Relaxed structures: Pd3Sn

Biaxial strain was applied to Pd3Sn in the (111) plane. Positive strain is tensile. The atoms and the rest of the lattice relaxed, so that the only stress is the imposed one.

Pd3Sn (Pm-3m), -1.5% biaxial strain in the (111) plane, relaxed in SG4 (VASP):
{"group": "R-3m", "cell": {"a": 5.534, "c": 6.968}, "sites": [["Pd", "9e", 0, 0.5, 0], ["Sn", "3a", 0, 0, 0]]}

Pd3Sn (Pm-3m), -1.5% biaxial strain in the (111) plane, relaxed in HSE06 (VASP):
{"group": "R-3m", "cell": {"a": 5.579, "c": 7.027}, "sites": [["Pd", "9e", 0, 0.5, 0], ["Sn", "3a", 0, 0, 0]]}

Pd3Sn (Pm-3m), -0.75% biaxial strain in the (111) plane, relaxed in r2SCAN (our DFT code):
{"group": "R-3m", "cell": {"a": 5.616, "c": 6.977}, "sites": [["Pd", "9e", 0, 0.5, 0], ["Sn", "3a", 0, 0, 0]]}

Pd3Sn (Pm-3m), -0.75% biaxial strain in the (111) plane, relaxed in PBEsol (VASP):
{"group": "R-3m", "cell": {"a": 5.579, "c": 6.93}, "sites": [["Pd", "9e", 0, 0.5, 0], ["Sn", "3a", 0, 0, 0]]}

Pd3Sn (Pm-3m), -0.75% biaxial strain in the (111) plane, relaxed in SG4 (VASP):
{"group": "R-3m", "cell": {"a": 5.576, "c": 6.925}, "sites": [["Pd", "9e", 0, 0.5, 0], ["Sn", "3a", 0, 0, 0]]}

Pd3Sn (Pm-3m), -0.75% biaxial strain in the (111) plane, relaxed in LDA (our DFT code):
{"group": "R-3m", "cell": {"a": 5.528, "c": 6.867}, "sites": [["Pd", "9e", 0, 0.5, 0], ["Sn", "3a", 0, 0, 0]]}

Pd3Sn (Pm-3m), -0.75% biaxial strain in the (111) plane, relaxed in HSE06 (VASP):
{"group": "R-3m", "cell": {"a": 5.622, "c": 6.983}, "sites": [["Pd", "9e", 0, 0.5, 0], ["Sn", "3a", 0, 0, 0]]}

Pd3Sn (Pm-3m), +0.75% biaxial strain in the (111) plane, relaxed in r2SCAN (our DFT code):
{"group": "R-3m", "cell": {"a": 5.701, "c": 6.884}, "sites": [["Pd", "9e", 0, 0.5, 0], ["Sn", "3a", 0, 0, 0]]}

Pd3Sn (Pm-3m), +0.75% biaxial strain in the (111) plane, relaxed in PBEsol (VASP):
{"group": "R-3m", "cell": {"a": 5.663, "c": 6.84}, "sites": [["Pd", "9e", 0, 0.5, 0], ["Sn", "3a", 0, 0, 0]]}

Pd3Sn (Pm-3m), +0.75% biaxial strain in the (111) plane, relaxed in SG4 (VASP):
{"group": "R-3m", "cell": {"a": 5.66, "c": 6.837}, "sites": [["Pd", "9e", 0, 0.5, 0], ["Sn", "3a", 0, 0, 0]]}

Pd3Sn (Pm-3m), +0.75% biaxial strain in the (111) plane, relaxed in LDA (our DFT code):
{"group": "R-3m", "cell": {"a": 5.611, "c": 6.777}, "sites": [["Pd", "9e", 0, 0.5, 0], ["Sn", "3a", 0, 0, 0]]}

Pd3Sn (Pm-3m), +0.75% biaxial strain in the (111) plane, relaxed in HSE06 (VASP):
{"group": "R-3m", "cell": {"a": 5.707, "c": 6.89}, "sites": [["Pd", "9e", 0, 0.5, 0], ["Sn", "3a", 0, 0, 0]]}

Pd3Sn (Pm-3m), +1.5% biaxial strain in the (111) plane, relaxed in SG4 (VASP):
{"group": "R-3m", "cell": {"a": 5.702, "c": 6.794}, "sites": [["Pd", "9e", 0, 0.5, 0], ["Sn", "3a", 0, 0, 0]]}

Pd3Sn (Pm-3m), +1.5% biaxial strain in the (111) plane, relaxed in HSE06 (VASP):
{"group": "R-3m", "cell": {"a": 5.749, "c": 6.847}, "sites": [["Pd", "9e", 0, 0.5, 0], ["Sn", "3a", 0, 0, 0]]}

Pd3Sn (Pm-3m), +1.5% biaxial strain in the (111) plane, other dimensions held, relaxed in r2SCAN (our DFT code):
{"group": "R-3m", "cell": {"a": 5.743, "c": 6.93}, "sites": [["Pd", "9e", 0, 0.5, 0], ["Sn", "3a", 0, 0, 0]]}

Pd3Sn (Pm-3m), +1.5% biaxial strain in the (111) plane, other dimensions held, relaxed in PBEsol (VASP):
{"group": "R-3m", "cell": {"a": 5.705, "c": 6.884}, "sites": [["Pd", "9e", 0, 0.5, 0], ["Sn", "3a", 0, 0, 0]]}

Pd3Sn (Pm-3m), +1.5% biaxial strain in the (111) plane, other dimensions held, relaxed in SG4 (VASP):
{"group": "R-3m", "cell": {"a": 5.702, "c": 6.88}, "sites": [["Pd", "9e", 0, 0.5, 0], ["Sn", "3a", 0, 0, 0]]}

Pd3Sn (Pm-3m), +1.5% biaxial strain in the (111) plane, other dimensions held, relaxed in LDA (our DFT code):
{"group": "R-3m", "cell": {"a": 5.653, "c": 6.821}, "sites": [["Pd", "9e", 0, 0.5, 0], ["Sn", "3a", 0, 0, 0]]}

Pd3Sn (Pm-3m), +1.5% biaxial strain in the (111) plane, other dimensions held, relaxed in HSE06 (VASP):
{"group": "R-3m", "cell": {"a": 5.749, "c": 6.937}, "sites": [["Pd", "9e", 0, 0.5, 0], ["Sn", "3a", 0, 0, 0]]}
